Relaxed structures: Mg2Zn3S4Te

Films of Mg2Zn3S4Te with (11-20) faces were cut to different thicknesses. Each has the bulk's composition, and bare surfaces. Indices refer to the conventional cell of the ordered crystal (R3m). The in-plane lattice was held at the bulk's, and all atoms relaxed.

Mg2Zn3S4Te (R3m), relaxed in HSE06:
{"group": "R3m", "cell": {"a": 3.99, "c": 49.696}, "sites": [["Mg", "3a", 0, 0, 0.741], ["Mg", "3a", 0, 0, 0.9918], ["S", "3a", 0, 0, 0.0907], ["S", "3a", 0, 0, 0.2141], ["S", "3a", 0, 0, 0.4857], ["S", "3a", 0, 0, 0.9425], ["Te", "3a", 0, 0, 0.6853], ["Zn", "3a", 0, 0, 0.138], ["Zn", "3a", 0, 0, 0.2613], ["Zn", "3a", 0, 0, 0.533]]}

The (11-20) surface of Mg2Zn3S4Te (R3m), 3.9 Å film, relaxed in HSE06:
20
Lattice="16.7258 -0.0125 0 -0.9468 6.8461 0 0 0 14.973" pbc="T T F"
Te 14.63 6.35 6.018
S 11.972 2.592 6.348
S 9.025 0.092 6.649
S 5.489 1.685 6.561
S 1.797 3.169 6.755
Zn 9.908 2.152 7.099
Zn 3.353 1.482 7.173
Zn 6.874 0.014 7.282
Mg -0.259 4.774 7.377
Mg 13.425 1.022 7.451
Mg 12.952 4.445 7.522
Mg 0.214 1.351 7.596
Zn 6.401 3.437 7.691
Zn 2.879 4.905 7.8
Zn 9.434 5.575 7.874
S 1.324 6.592 8.218
S 8.551 3.515 8.324
S 5.015 5.108 8.412
S 11.499 6.015 8.625
Te 15.103 2.926 8.955

The (11-20) surface of Mg2Zn3S4Te (R3m), 3.9 Å film, relaxed in PBEsol:
20
Lattice="16.6335 0.0008 0 -0.9362 6.7693 0 0 0 14.973" pbc="T T F"
Te 14.549 6.284 6.011
S 11.878 2.569 6.326
S 8.965 0.113 6.647
S 5.465 1.668 6.558
S 1.82 3.136 6.734
Zn 9.842 2.153 7.111
Zn 3.352 1.465 7.191
Zn 6.836 0.016 7.29
Mg 13.341 1.017 7.447
Mg -0.238 4.71 7.375
Mg 12.873 4.401 7.526
Mg 0.23 1.326 7.598
Zn 6.368 3.401 7.683
Zn 2.884 4.849 7.782
Zn 9.374 5.538 7.862
S 1.352 6.52 8.239
S 8.497 3.498 8.326
S 4.997 5.053 8.415
S 11.409 5.954 8.647
Te 15.017 2.899 8.962

The (11-20) surface of Mg2Zn3S4Te (R3m), 3.9 Å film, relaxed in r2SCAN:
20
Lattice="16.6729 -0.011 0 -0.9432 6.8199 0 0 0 14.973" pbc="T T F"
Te 14.585 6.32 6.014
S 11.914 2.579 6.347
S 5.472 1.677 6.571
S 8.987 0.1 6.658
S 1.81 3.162 6.748
Zn 9.867 2.149 7.107
Zn 3.351 1.484 7.189
Zn 6.852 0.016 7.29
Mg 13.378 1.015 7.447
Mg -0.243 4.748 7.376
Mg 12.907 4.425 7.526
Mg 0.229 1.338 7.597
Zn 6.38 3.426 7.683
Zn 2.88 4.894 7.784
Zn 9.396 5.559 7.866
S 1.339 6.572 8.225
S 8.516 3.51 8.315
S 5.001 5.087 8.402
S 11.443 5.989 8.626
Te 15.056 2.91 8.959

The (11-20) surface of Mg2Zn3S4Te (R3m), 5.9 Å film, relaxed in HSE06:
30
Lattice="16.7258 -0.0125 0 -0.9468 6.8461 0 0 0 16.946" pbc="T T F"
Te 15.043 5.846 5.925
S 11.85 2.646 6.394
S 9.035 0.038 6.527
S 5.606 1.948 6.503
Mg -0.084 3.76 6.503
S 2.287 3.789 6.474
Mg 12.602 4.876 6.727
Zn 9.709 2.179 6.911
Zn 6.814 0.091 6.968
Zn 3.384 1.859 6.957
S 2.563 0.265 8.473
Mg 12.704 1.686 8.473
Te 15.433 2.31 8.473
Zn 6.202 3.124 8.473
S 8.556 3.496 8.473
Zn 2.764 4.96 8.473
S 5.127 5.31 8.473
Zn 8.976 5.871 8.473
S 11.4 6.094 8.473
Mg -0.892 6.777 8.473
Zn 6.814 0.091 9.978
Zn 3.384 1.859 9.989
Zn 9.709 2.179 10.035
Mg 12.602 4.876 10.219
S 9.035 0.038 10.419
S 5.606 1.948 10.443
Mg -0.084 3.76 10.443
S 2.287 3.789 10.472
S 11.85 2.646 10.552
Te 15.043 5.846 11.021

The (11-20) surface of Mg2Zn3S4Te (R3m), 5.9 Å film, relaxed in PBEsol:
30
Lattice="16.6335 0.0008 0 -0.9362 6.7693 0 0 0 16.946" pbc="T T F"
Te 14.965 5.836 5.915
S 11.764 2.581 6.374
S 8.977 0.037 6.543
S 5.584 1.939 6.513
Mg -0.063 3.743 6.516
S 2.315 3.762 6.483
Mg 12.555 4.798 6.739
Zn 6.783 0.111 7.024
Zn 3.39 1.853 7.012
Zn 9.653 2.153 6.963
S 2.559 0.253 8.473
Mg 12.594 1.652 8.473
Te 15.309 2.333 8.473
Zn 6.163 3.087 8.473
S 8.491 3.474 8.473
Zn 2.759 4.903 8.473
S 5.098 5.241 8.473
Zn 8.921 5.815 8.473
S 11.313 5.994 8.473
Mg -0.897 6.71 8.473
Zn 6.783 0.111 9.922
Zn 3.39 1.853 9.934
Zn 9.653 2.153 9.983
Mg 12.555 4.798 10.207
S 8.977 0.037 10.403
S 5.584 1.939 10.433
Mg -0.063 3.743 10.43
S 2.315 3.762 10.463
S 11.764 2.581 10.572
Te 14.965 5.836 11.031

The (11-20) surface of Mg2Zn3S4Te (R3m), 5.9 Å film, relaxed in r2SCAN:
30
Lattice="16.6729 -0.011 0 -0.9432 6.8199 0 0 0 16.946" pbc="T T F"
Te 14.999 5.834 5.915
S 11.793 2.635 6.392
S 9.001 0.039 6.539
S 5.595 1.937 6.512
Mg -0.078 3.741 6.493
S 2.297 3.77 6.483
Mg 12.55 4.867 6.715
Zn 9.673 2.166 6.941
Zn 6.796 0.097 7.002
Zn 3.389 1.857 6.988
S 2.569 0.254 8.473
Mg 12.654 1.685 8.473
Te 15.381 2.308 8.473
Zn 6.181 3.109 8.473
S 8.518 3.491 8.473
Zn 2.763 4.933 8.473
S 5.112 5.279 8.473
Zn 8.945 5.851 8.473
S 11.35 6.071 8.473
Mg -0.884 6.752 8.473
Zn 6.796 0.097 9.944
Zn 3.389 1.857 9.958
Zn 9.673 2.166 10.005
Mg 12.55 4.867 10.231
S 9.001 0.039 10.407
S 5.595 1.937 10.434
Mg -0.078 3.741 10.453
S 2.297 3.77 10.463
S 11.793 2.635 10.554
Te 14.999 5.834 11.031

The (11-20) surface of Mg2Zn3S4Te (R3m), 7.9 Å film, relaxed in HSE06:
40
Lattice="16.7258 -0.0125 0 -0.9468 6.8461 0 0 0 18.919" pbc="T T F"
Te 15.056 5.785 5.717
S 11.831 2.679 6.361
S 5.631 1.961 6.517
Mg -0.07 3.763 6.482
S 2.306 3.771 6.482
S 9.01 0.095 6.576
Mg 12.696 4.849 6.81
Zn 9.722 2.218 7.006
Zn 6.818 0.135 7.14
Zn 3.439 1.887 7.078
Mg -0.776 6.834 8.133
Mg 12.735 1.656 8.342
Te 15.459 2.279 8.417
Zn 6.232 3.196 8.386
Zn 2.765 4.994 8.397
Zn 9.021 5.87 8.391
S 2.612 0.285 8.512
S 8.577 3.526 8.53
S 11.402 6.088 8.47
S 5.119 5.33 8.567
S 9.051 0.103 10.389
S 5.592 1.907 10.352
S 11.876 2.665 10.449
S 2.138 3.708 10.407
Zn 3.239 1.57 10.522
Zn 9.495 2.447 10.528
Te 14.985 5.702 10.502
Zn 5.759 6.619 10.533
Mg 12.261 5.079 10.577
Mg -0.302 3.411 10.786
Zn 6.344 3.558 11.779
Zn 2.965 5.31 11.841
Zn 9.249 5.641 11.912
Mg 13.169 1.426 12.109
S 8.537 3.518 12.343
Mg 0.403 0.34 12.437
S 2.78 0.348 12.437
S 5.157 5.384 12.402
S 11.358 6.102 12.558
Te 15.529 2.362 13.202

The (11-20) surface of Mg2Zn3S4Te (R3m), 7.9 Å film, relaxed in PBEsol:
40
Lattice="16.6335 0.0008 0 -0.9362 6.7693 0 0 0 18.919" pbc="T T F"
Te 14.976 5.78 5.707
S 11.744 2.616 6.337
S 5.61 1.948 6.545
S 2.34 3.746 6.506
Mg -0.042 3.766 6.504
S 8.951 0.092 6.615
Mg 12.677 4.752 6.857
Zn 3.447 1.882 7.144
Zn 9.673 2.191 7.057
Zn 6.787 0.153 7.208
Mg 0.16 0.032 8.125
Mg 12.631 1.608 8.329
Te 15.332 2.328 8.426
Zn 6.199 3.154 8.412
Zn 2.763 4.94 8.422
Zn 8.963 5.805 8.418
S 2.606 0.282 8.532
S 8.52 3.49 8.541
S 11.318 5.977 8.481
S 5.093 5.262 8.581
S 5.561 1.878 10.338
S 8.988 0.105 10.378
S 11.786 2.593 10.438
S 2.138 3.666 10.387
Zn 3.231 1.555 10.497
Zn 9.432 2.421 10.501
Te 14.863 5.713 10.493
Zn 5.731 6.539 10.507
Mg 12.163 4.992 10.59
Mg -0.308 3.416 10.794
Zn 6.319 3.538 11.711
Zn 2.978 5.267 11.775
Zn 9.205 5.576 11.862
Mg 13.145 1.367 12.062
S 8.483 3.477 12.304
Mg 0.427 0.381 12.415
S 2.808 0.361 12.413
S 5.142 5.332 12.374
S 11.276 6.001 12.582
Te 15.445 2.396 13.212

The (11-20) surface of Mg2Zn3S4Te (R3m), 7.9 Å film, relaxed in r2SCAN:
40
Lattice="16.6729 -0.011 0 -0.9432 6.8199 0 0 0 18.919" pbc="T T F"
Te 15.013 5.776 5.705
S 11.772 2.665 6.359
S 5.62 1.95 6.537
Mg -0.059 3.75 6.469
S 2.32 3.756 6.499
S 8.975 0.093 6.6
Mg 12.644 4.838 6.792
Zn 9.686 2.204 7.033
Zn 3.444 1.886 7.113
Zn 6.798 0.141 7.177
Mg -0.77 6.811 8.132
Mg 12.685 1.653 8.342
Te 15.407 2.284 8.41
Zn 6.213 3.178 8.401
Zn 2.765 4.969 8.41
Zn 8.987 5.849 8.406
S 2.616 0.278 8.517
S 8.544 3.516 8.533
S 11.353 6.061 8.468
S 5.105 5.301 8.572
S 5.576 1.891 10.347
S 9.016 0.106 10.386
S 2.145 3.687 10.402
Zn 3.237 1.559 10.509
Zn 9.459 2.439 10.513
S 11.825 2.652 10.451
Te 14.935 5.694 10.509
Zn 5.742 6.588 10.518
Mg 12.214 5.063 10.577
Mg -0.298 3.401 10.786
Zn 6.327 3.551 11.742
Zn 2.972 5.296 11.806
Zn 9.214 5.614 11.886
Mg 13.116 1.428 12.127
S 8.503 3.503 12.319
Mg 0.412 0.34 12.45
S 2.792 0.346 12.42
S 5.149 5.36 12.382
S 11.301 6.075 12.56
Te 15.484 2.366 13.214
